Relaxed structures: NiAl4

Biaxial strain was applied to NiAl4 in the (001) plane. Positive strain is tensile. The atoms and the rest of the lattice relaxed, so that the only stress is the imposed one.

NiAl4 (I4/m), relaxed in r2SCAN:
{"group": "I4/m", "cell": {"a": 6.099, "c": 3.832}, "sites": [["Al", "8h", 0.1059, 0.7042, 0.5], ["Ni", "2a", 0, 0, 0]]}

NiAl4 (I4/m), -2.4% biaxial strain in the (001) plane, relaxed in r2SCAN:
{"group": "I4/m", "cell": {"a": 5.953, "c": 3.904}, "sites": [["Al", "8h", 0.1093, 0.7016, 0.5], ["Ni", "2a", 0, 0, 0]]}

NiAl4 (I4/m), -2.4% biaxial strain in the (001) plane, relaxed in PBEsol:
{"group": "I4/m", "cell": {"a": 5.961, "c": 3.911}, "sites": [["Al", "8h", 0.1097, 0.7019, 0.5], ["Ni", "2a", 0, 0, 0]]}

NiAl4 (I4/m), -2.4% biaxial strain in the (001) plane, relaxed in HSE06:
{"group": "I4/m", "cell": {"a": 5.977, "c": 3.914}, "sites": [["Al", "8h", 0.1102, 0.7013, 0.5], ["Ni", "2a", 0, 0, 0]]}

NiAl4 (I4/m), -1.2% biaxial strain in the (001) plane, relaxed in r2SCAN:
{"group": "I4/m", "cell": {"a": 6.026, "c": 3.867}, "sites": [["Al", "8h", 0.1076, 0.7029, 0.5], ["Ni", "2a", 0, 0, 0]]}

NiAl4 (I4/m), -1.2% biaxial strain in the (001) plane, relaxed in PBEsol:
{"group": "I4/m", "cell": {"a": 6.034, "c": 3.874}, "sites": [["Al", "8h", 0.1079, 0.7033, 0.5], ["Ni", "2a", 0, 0, 0]]}

NiAl4 (I4/m), -1.2% biaxial strain in the (001) plane, relaxed in HSE06:
{"group": "I4/m", "cell": {"a": 6.05, "c": 3.885}, "sites": [["Al", "8h", 0.1085, 0.7024, 0.5], ["Ni", "2a", 0, 0, 0]]}

NiAl4 (I4/m), +1.2% biaxial strain in the (001) plane, relaxed in r2SCAN:
{"group": "I4/m", "cell": {"a": 6.173, "c": 3.788}, "sites": [["Al", "8h", 0.104, 0.7056, 0.5], ["Ni", "2a", 0, 0, 0]]}

NiAl4 (I4/m), +1.2% biaxial strain in the (001) plane, relaxed in PBEsol:
{"group": "I4/m", "cell": {"a": 6.181, "c": 3.794}, "sites": [["Al", "8h", 0.1042, 0.7062, 0.5], ["Ni", "2a", 0, 0, 0]]}

NiAl4 (I4/m), +1.2% biaxial strain in the (001) plane, relaxed in HSE06:
{"group": "I4/m", "cell": {"a": 6.197, "c": 3.813}, "sites": [["Al", "8h", 0.1047, 0.7056, 0.5], ["Ni", "2a", 0, 0, 0]]}

NiAl4 (I4/m), +2.4% biaxial strain in the (001) plane, relaxed in r2SCAN:
{"group": "I4/m", "cell": {"a": 6.246, "c": 3.739}, "sites": [["Al", "8h", 0.102, 0.7072, 0.5], ["Ni", "2a", 0, 0, 0]]}

NiAl4 (I4/m), +2.4% biaxial strain in the (001) plane, relaxed in PBEsol:
{"group": "I4/m", "cell": {"a": 6.254, "c": 3.745}, "sites": [["Al", "8h", 0.1021, 0.7078, 0.5], ["Ni", "2a", 0, 0, 0]]}

NiAl4 (I4/m), +2.4% biaxial strain in the (001) plane, relaxed in HSE06:
{"group": "I4/m", "cell": {"a": 6.27, "c": 3.776}, "sites": [["Al", "8h", 0.1029, 0.7073, 0.5], ["Ni", "2a", 0, 0, 0]]}

NiAl4 (I4/m), +2.4% biaxial strain in the (001) plane, other dimensions held, relaxed in r2SCAN:
{"group": "I4/m", "cell": {"a": 6.246, "c": 3.831}, "sites": [["Al", "8h", 0.1042, 0.706, 0.5], ["Ni", "2a", 0, 0, 0]]}

NiAl4 (I4/m), +2.4% biaxial strain in the (001) plane, other dimensions held, relaxed in PBEsol:
{"group": "I4/m", "cell": {"a": 6.254, "c": 3.838}, "sites": [["Al", "8h", 0.1043, 0.7066, 0.5], ["Ni", "2a", 0, 0, 0]]}

NiAl4 (I4/m), +2.4% biaxial strain in the (001) plane, other dimensions held, relaxed in HSE06:
{"group": "I4/m", "cell": {"a": 6.27, "c": 3.854}, "sites": [["Al", "8h", 0.1049, 0.706, 0.5], ["Ni", "2a", 0, 0, 0]]}
